Relaxed structures: SrTaNO2

One point defect at a time was put into SrTaNO2: N vacancy; O vacancy. The perfect cell has 40 atoms. Its lattice was held, and the atoms relaxed.

A neutral N vacancy in SrTaNO2 (I4cm), 40-atom cell, spin-polarized, relaxed in r2SCAN:
{"group": "I4", "cell": {"a": 7.894, "c": 16.911}, "sites": [["N", "2a", 0, 0, 0.2454], ["N", "2a", 0, 0, 0.4956], ["N", "2a", 0, 0, 0.746], ["N", "4b", 0, 0.5, 0.2429], ["N", "4b", 0, 0.5, 0.4936], ["O", "8c", 0.0443, 0.2463, 0.1173], ["O", "8c", 0.0449, 0.2496, 0.6207], ["O", "8c", 0.0459, 0.7535, 0.873], ["O", "8c", 0.0462, 0.7506, 0.371], ["Sr", "8c", 0.2474, 0.248, 0.4983], ["Sr", "8c", 0.2491, 0.75, 0.7482], ["Ta", "2a", 0, 0, 0.1355], ["Ta", "2a", 0, 0, 0.3777], ["Ta", "2a", 0, 0, 0.6165], ["Ta", "2a", 0, 0, 0.8569], ["Ta", "4b", 0, 0.5, 0.128], ["Ta", "4b", 0, 0.5, 0.3796]]}

A neutral N vacancy in SrTaNO2 (I4cm), 40-atom cell, spin-polarized, relaxed in PBEsol:
{"group": "I4", "cell": {"a": 7.861, "c": 16.728}, "sites": [["N", "2a", 0, 0, 0.2462], ["N", "2a", 0, 0, 0.4961], ["N", "2a", 0, 0, 0.7462], ["N", "4b", 0, 0.5, 0.2449], ["N", "4b", 0, 0.5, 0.4954], ["O", "8c", 0.0485, 0.2462, 0.1179], ["O", "8c", 0.0486, 0.2493, 0.6213], ["O", "8c", 0.049, 0.7506, 0.3713], ["O", "8c", 0.0491, 0.7538, 0.874], ["Sr", "8c", 0.2459, 0.2461, 0.4974], ["Sr", "8c", 0.2488, 0.7497, 0.7474], ["Ta", "2a", 0, 0, 0.1345], ["Ta", "2a", 0, 0, 0.376], ["Ta", "2a", 0, 0, 0.6171], ["Ta", "2a", 0, 0, 0.8584], ["Ta", "4b", 0, 0.5, 0.125], ["Ta", "4b", 0, 0.5, 0.3765]]}

A neutral O vacancy in SrTaNO2 (I4cm), 40-atom cell, relaxed in r2SCAN:
39
Lattice="-5.582 -5.582 0 -5.582 5.582 0 5.582 0 -8.4556" pbc="T T T"
Sr -2.797 -0.006 -8.453
N -2.795 -2.787 -8.311
N -5.578 -0.004 -8.311
N 0.041 -0.049 -8.294
N -2.84 2.832 -8.294
Ta -2.789 -2.803 -6.441
Ta -5.594 0.002 -6.441
Ta 0.012 -0.001 -6.431
Ta -2.792 2.803 -6.431
O -1.143 -3.934 -6.231
O -4.412 -1.621 -6.209
O -1.592 -1.174 -6.215
O 1.655 1.141 -6.227
O -3.965 1.199 -6.215
O -1.136 1.655 -6.152
O -1.65 4.446 -6.227
Sr 0 -2.791 -4.253
Sr -2.788 0.003 -4.253
Sr -5.577 -2.786 -4.222
Sr 2.784 -0.007 -4.235
N -2.782 -2.799 -4.081
N -5.59 0.009 -4.081
N 0.033 -0.044 -4.092
N -2.835 2.824 -4.092
Ta -2.791 -2.79 -2.214
Ta -5.581 0 -2.214
Ta 0.004 -0.011 -2.221
Ta -2.802 2.795 -2.221
O -4.447 -3.926 -2.014
O -6.717 -1.656 -2.014
O -1.13 -1.66 -1.99
O -3.918 -1.127 -2.025
O -1.65 1.141 -2.035
O -4.451 1.661 -1.99
O -3.913 4.46 -1.969
O -7.228 1.145 -1.945
Sr -5.611 -2.82 -0.038
Sr -2.8 -0.009 -0.015
Sr -5.581 2.792 -0.006

A neutral O vacancy in SrTaNO2 (I4cm), 40-atom cell, relaxed in PBEsol:
39
Lattice="-5.5583 -5.5583 0 -5.5583 5.5583 0 5.5583 0 -8.364" pbc="T T T"
Sr 2.762 -0.017 -8.352
Sr -2.794 -0.015 -8.34
Sr 0.006 2.785 -8.348
N -2.783 -2.776 -8.247
N 2.727 -2.736 -8.227
N 0.043 -0.052 -8.227
N -5.555 -0.004 -8.247
Ta -2.778 -2.798 -6.349
Ta -5.577 0.001 -6.349
Ta -0.001 0.008 -6.339
Ta -2.771 2.778 -6.339
O -1.094 -3.873 -6.174
O -4.411 -1.632 -6.153
O -1.612 -1.134 -6.158
O 1.676 1.113 -6.169
O -3.913 1.167 -6.158
O -1.666 4.455 -6.169
O -1.079 1.7 -6.114
Sr -5.55 -2.771 -4.155
Sr -2.789 -0.01 -4.18
Sr -5.558 2.779 -4.18
Sr -2.797 5.54 -4.171
N -2.772 -2.787 -4.061
N -5.566 0.007 -4.061
N 0.033 -0.047 -4.075
N -2.826 2.812 -4.075
Ta -2.782 -2.782 -2.166
Ta -5.562 -0.003 -2.166
Ta -0.002 -0.013 -2.174
Ta -2.792 2.778 -2.174
O -4.456 -3.886 -2.003
O -6.665 -1.677 -2.003
O -1.101 -1.682 -1.979
O -3.879 -1.1 -2.013
O -1.673 1.107 -2.023
O -4.462 1.678 -1.979
O -3.871 4.466 -1.959
O -7.227 1.11 -1.931
Sr -5.59 -2.81 -0.014
